Computed properties of Cs2WF5 (P4/mmm)

This crystal was built from Cs2MoF5 (P4/mmm) by replacing Mo by W.

How was it computed?
We optimised the atoms and lattice with plane-wave r2SCAN in VASP, keeping the symmetry. For comparison we relaxed it with PBEsol (VASP) and the machine-learned potential PET-OMat-S.

Computing times, on virtual CPUs of a shared Intel Xeon server
Method | k-points | One run
r2SCAN (VASP) | 5×5×5 | not given
r2SCAN (GPAW) | 5×5×5 | 41 min on 8 CPUs
PBEsol (VASP) | 5×5×5 | not given
MS1 (VASP) | 5×5×5 | not given
HSE06 (VASP) | 2×2×2 | not given
PET-OMat-S | n/a | under 1 s on 1 CPU
One run is the wall time to compute the 16-atom cell from scratch, at fixed geometry with those k-points, plus any analysis of its bands, orbitals and charges, which differs between methods. Semilocal runs correct the energies, forces and stresses of HSE06 (VASP) for a coarse k-mesh, and a single run's time leaves them out.

A review of the runs doubts the band gap and formation energy from PBEsol (VASP), r2SCAN (VASP), MS1 (VASP) and HSE06 (VASP), as a missing or small moment may come from starting with too little spin, or none.

Where are the atoms?
The crystal is tetragonal (P4/mmm). Its 16-atom cell in POSCAR format:
Cs2WF5
1.0
-6.5273 0 -4.1898
0 -6.5273 4.1898
-6.5273 0 4.1898
F W Cs
10 2 4
Direct
0.75 0 0.25
0.7797 0.7797 0
0.2203 0.2203 0
0.5 0.7797 0.7203
0.5 0.2203 0.2797
0.25 0 0.75
0.2797 0.7797 0.5
0.7203 0.2203 0.5
0 0.7797 0.2203
0 0.2203 0.7797
0 0 0
0.5 0 0.5
0.5 0.5 0.5
0.5 0 0
0 0.5 0
0 0 0.5

W has 6 F at 2.03 to 2.09 Å.

What is known of its stability?
At 0 K, PET-OMat-S finds it unstable, with imaginary vibration at the zone centre (down to 28i cm⁻¹).

What does the calculation predict?
Property | Method and value
Formation energy (eV/atom) | r2SCAN gives −2.478, PBEsol gives −2.286
Volume per atom (Å³) | r2SCAN gives 22.31, PBEsol gives 21.85, PET-OMat-S gives 24.98
Bulk modulus (GPa) | PET-OMat-S gives 19

It has no band gap in r2SCAN. It has none in HSE06 either. The hybrid CAM-B3LYP in the program VASP has no result, as it ends with partly filled bands, in which exact exchange at long range can trap a run.